Ru4Mo3 (I4/mmm)

Ru4Mo3 was derived from W4Mo3 (I4/mmm) by replacing W by Ru.

Method
r2SCAN: meta-GGA DFT (VASP), gave the structure
PBEsol: plane-wave DFT (VASP), relaxed for itself
r2SCAN-L: meta-GGA DFT (VASP), at the r2SCAN geometry
LDA (VWN): all-electron DFT (FLEUR), at the r2SCAN geometry

Computing times, on virtual CPUs of a shared Intel Xeon server
Method | k-points | One run
r2SCAN (VASP) | 11×11×11 | not given
PBEsol (VASP) | 11×11×11 | not given
LDA (VWN) (FLEUR) | 11×11×11 | 8.2 min on 2 CPUs
r2SCAN-L (VASP) | 11×11×11 | not given
One run is the wall time to compute the 7-atom cell from scratch, at fixed geometry with those k-points, plus any analysis of its bands, orbitals and charges, which differs between methods.

A machine-learned potential finds that this structure, once disturbed, distorts and gains at least 186 meV per atom. r2SCAN-L is an orbital-free form of r2SCAN, which takes the density's Laplacian in place of the kinetic energy density. The density of states is a broadened average over interpolated bands, and can be 20% or more from the value at the Fermi level itself.

Structure
The crystal is tetragonal (I4/mmm). Its primitive cell in extended XYZ format, in Å:
7
Lattice="-2.2275 0 2.2275 -2.2275 0 -2.2275 0 -10.504 2.2275" pbc="T T T"
Mo 0 0 0
Mo -2.228 -4.419 0
Mo -2.228 -6.085 2.228
Ru -2.228 -7.36 0
Ru -2.228 -3.144 2.228
Ru -2.228 -1.37 0
Ru -2.228 -9.134 2.228

Properties
Property | Method and value
Formation energy (eV/atom) | r2SCAN gives 0.258, PBEsol gives 0.284
Volume per atom (Å³) | r2SCAN gives 14.89, PBEsol gives 14.55
Density of states at E_F (states/eV per atom) | r2SCAN gives 1.18, PBEsol gives 1.32, r2SCAN-L gives 1.28, LDA (VWN) gives 1.31

It has no band gap in r2SCAN, and the states at the Fermi level are mainly Ru d and Mo d. The machine-learned potential MACE-MPA-0 has no result, as it relaxes the crystal to another structure.

Stability
In r2SCAN it is unstable against its elements.